Relaxed structures: Rb2SbCl6

Films of Rb2SbCl6 with (111) faces were cut to different thicknesses. Each has the bulk's composition, and bare surfaces. The in-plane lattice was held at the bulk's, and all atoms relaxed.

Rb2SbCl6 (Fm-3m), relaxed in PBEsol (GPAW):
{"group": "Fm-3m", "cell": {"a": 10.078}, "sites": [["Cl", "24e", 0, 0, 0.249], ["Rb", "8c", 0.25, 0.25, 0.25], ["Sb", "4a", 0, 0, 0]]}

The (111) surface of Rb2SbCl6 (Fm-3m), 5.8 Å film, relaxed in PBEsol (GPAW):
9
Lattice="7.1266 0 0 -3.5633 6.1718 0 0 0 15.9169" pbc="T T F"
Cl -1.768 3.094 6.532
Cl 1.768 3.094 6.532
Cl 0 6.156 6.532
Rb 0 0 6.725
Sb 3.563 2.057 7.958
Rb 0 4.115 9.192
Cl 1.768 1.021 9.385
Cl 5.359 1.021 9.385
Cl 3.563 4.131 9.385

The (111) surface of Rb2SbCl6 (Fm-3m), 11.7 Å film, relaxed in PBEsol (GPAW):
18
Lattice="7.1266 0 0 -3.5633 6.1718 0 0 0 21.7508" pbc="T T F"
Cl -1.752 3.103 6.522
Cl 1.752 3.103 6.522
Cl 0 6.137 6.522
Rb 0 0 6.754
Sb 3.563 2.057 7.897
Cl 1.801 1.04 9.393
Cl 5.325 1.04 9.393
Rb 0 4.115 9.434
Cl 3.563 4.092 9.393
Rb 3.563 2.057 12.317
Cl 0 2.08 12.358
Cl -1.762 5.132 12.358
Cl 1.762 5.132 12.358
Sb 0 4.115 13.854
Rb 0 0 14.997
Cl 3.563 0.034 15.228
Cl 1.811 3.069 15.228
Cl 5.315 3.069 15.228

The (111) surface of Rb2SbCl6 (Fm-3m), 17.5 Å film, relaxed in PBEsol (GPAW):
27
Lattice="7.1266 0 0 -3.5633 6.1718 0 0 0 27.5846" pbc="T T F"
Cl -1.751 3.104 6.51
Cl 1.751 3.104 6.51
Cl 0 6.136 6.51
Rb 0 0 6.742
Sb 3.563 2.057 7.885
Cl 1.8 1.039 9.386
Cl 5.326 1.039 9.386
Rb 0 4.115 9.4
Cl 3.563 4.093 9.386
Cl 0 2.067 12.347
Rb 3.563 2.057 12.296
Cl -1.773 5.138 12.347
Cl 1.773 5.138 12.347
Sb 0 4.115 13.792
Cl -1.773 3.091 15.237
Cl 1.773 3.091 15.237
Cl 0 6.162 15.237
Rb 0 0 15.289
Cl 1.763 1.018 18.199
Cl 5.363 1.018 18.199
Rb 0 4.115 18.184
Cl 3.563 4.136 18.199
Sb 0 0 19.699
Rb 3.563 2.057 20.842
Cl 0 2.093 21.074
Cl -1.751 5.125 21.074
Cl 1.751 5.125 21.074
